Monoclinic Li4AgF5 from first principles

The starting structure is that of LiF (Fm-3m), with 1/5 of the Li replaced by Ag in one ordered arrangement.

How was it computed?
Structure relaxed by PBEsol in the program VASP. Also run on that structure: the hybrid HSE06@PBE (GPAW). Relaxed separately: the machine-learned potential PET-MAD-S 1.6+D3(BJ).

Computing times, on virtual CPUs of a shared server
Method | k-points | One run
PBEsol (VASP) | 9×9×9 | not given
HSE06@PBE (GPAW) | 5×5×5 | 14 min on 8 CPUs
PET-MAD-S 1.6+D3(BJ) | n/a | under 1 s on 1 CPU
One run is the wall time to compute the 10-atom cell from scratch, at fixed geometry with those k-points, plus any analysis of its bands, orbitals and charges, which differs between methods.

Where are the atoms?
The crystal is monoclinic (C2/m). Its primitive cell in POSCAR format:
Li4AgF5
1.0
-2.8345 0 0
1.4172 4.78 0.0093
1.4172 1.2832 -7.1876
Li F Ag
4 5 1
Direct
0.1003 0.7963 0.4042
0.8997 0.2037 0.5958
0.678 0.6165 0.7395
0.322 0.3835 0.2605
0.2904 0.912 0.6688
0.0966 0.3612 0.8321
0.9034 0.6388 0.1679
0.7096 0.088 0.3312
0.5 0.5 0.5
0.5 0 0

What is known of its stability?
At 0 K, PBEsol finds no imaginary vibration at the zone centre.

What does the calculation predict?
Property | PBEsol | HSE06@PBE | PET-MAD-S 1.6+D3(BJ)
Band gap (eV) | 2.71 | 4.74 | n/a
Formation energy (eV/atom) | −2.513 | n/a | −2.762
Volume per atom (Å³) | 9.74 | n/a | 9.49
Bulk modulus (GPa) | 57 | n/a | 63
Harmonic-mean electron mass (m_e) | 1.040 | n/a | n/a
Shear modulus (GPa) | 16 | n/a | 30
Highest TO phonon at Γ (cm⁻¹) | 538 | n/a | 554

In PBEsol the gap is indirect; the valence edge is mainly Ag d and F p. Local-orbital PBE in the program SIESTA disagrees on the volume per atom, giving 10.53 Å³.